Relaxed structures: La3Cu

Biaxial strain was applied to La3Cu in the (001) plane. Positive strain is tensile. The atoms and the rest of the lattice relaxed, so that the only stress is the imposed one.

La3Cu (Pnma), relaxed in PBEsol (GPAW):
{"group": "Pnma", "cell": {"a": 7.043, "b": 10.292, "c": 6.476}, "sites": [["Cu", "4c", 0.1093, 0.75, 0.4133], ["La", "4c", 0.0237, 0.25, 0.1442], ["La", "8d", 0.1901, 0.0557, 0.6599]]}

La3Cu (Pnma), -0.75% biaxial strain in the (001) plane, relaxed in r2SCAN (VASP):
{"group": "Pnma", "cell": {"a": 7.095, "b": 10.404, "c": 6.776}, "sites": [["Cu", "4c", 0.1115, 0.75, 0.4293], ["La", "4c", 0.0122, 0.25, 0.1438], ["La", "8d", 0.1829, 0.0599, 0.6742]]}

La3Cu (Pnma), -0.75% biaxial strain in the (001) plane, relaxed in PBEsol (GPAW):
{"group": "Pnma", "cell": {"a": 6.989, "b": 10.216, "c": 6.53}, "sites": [["Cu", "4c", 0.1098, 0.75, 0.4163], ["La", "4c", 0.0217, 0.25, 0.1439], ["La", "8d", 0.1911, 0.0558, 0.6596]]}

La3Cu (Pnma), +0.75% biaxial strain in the (001) plane, relaxed in r2SCAN (VASP):
{"group": "Pnma", "cell": {"a": 7.202, "b": 10.562, "c": 6.677}, "sites": [["Cu", "4c", 0.1106, 0.75, 0.4244], ["La", "4c", 0.015, 0.25, 0.1445], ["La", "8d", 0.1825, 0.0607, 0.6749]]}

La3Cu (Pnma), +0.75% biaxial strain in the (001) plane, relaxed in PBEsol (GPAW):
{"group": "Pnma", "cell": {"a": 7.095, "b": 10.37, "c": 6.421}, "sites": [["Cu", "4c", 0.1089, 0.75, 0.4104], ["La", "4c", 0.026, 0.25, 0.1444], ["La", "8d", 0.1891, 0.0555, 0.6599]]}

La3Cu (Pnma), +1.5% biaxial strain in the (001) plane, relaxed in r2SCAN (VASP):
{"group": "Pnma", "cell": {"a": 7.255, "b": 10.64, "c": 6.626}, "sites": [["Cu", "4c", 0.1103, 0.75, 0.4207], ["La", "4c", 0.0161, 0.25, 0.1452], ["La", "8d", 0.1821, 0.061, 0.6752]]}

La3Cu (Pnma), +1.5% biaxial strain in the (001) plane, relaxed in PBEsol (GPAW):
{"group": "Pnma", "cell": {"a": 7.148, "b": 10.447, "c": 6.37}, "sites": [["Cu", "4c", 0.1092, 0.75, 0.4077], ["La", "4c", 0.0275, 0.25, 0.1444], ["La", "8d", 0.1871, 0.055, 0.6606]]}

La3Cu (Pnma), +1.5% biaxial strain in the (001) plane, other dimensions held, relaxed in r2SCAN (VASP):
{"group": "Pnma", "cell": {"a": 7.255, "b": 10.64, "c": 6.722}, "sites": [["Cu", "4c", 0.1093, 0.75, 0.425], ["La", "4c", 0.0176, 0.25, 0.1461], ["La", "8d", 0.1835, 0.0624, 0.6753]]}

La3Cu (Pnma), +1.5% biaxial strain in the (001) plane, other dimensions held, relaxed in PBEsol (GPAW):
{"group": "Pnma", "cell": {"a": 7.148, "b": 10.447, "c": 6.475}, "sites": [["Cu", "4c", 0.1089, 0.75, 0.4128], ["La", "4c", 0.0262, 0.25, 0.1448], ["La", "8d", 0.1878, 0.0569, 0.6631]]}
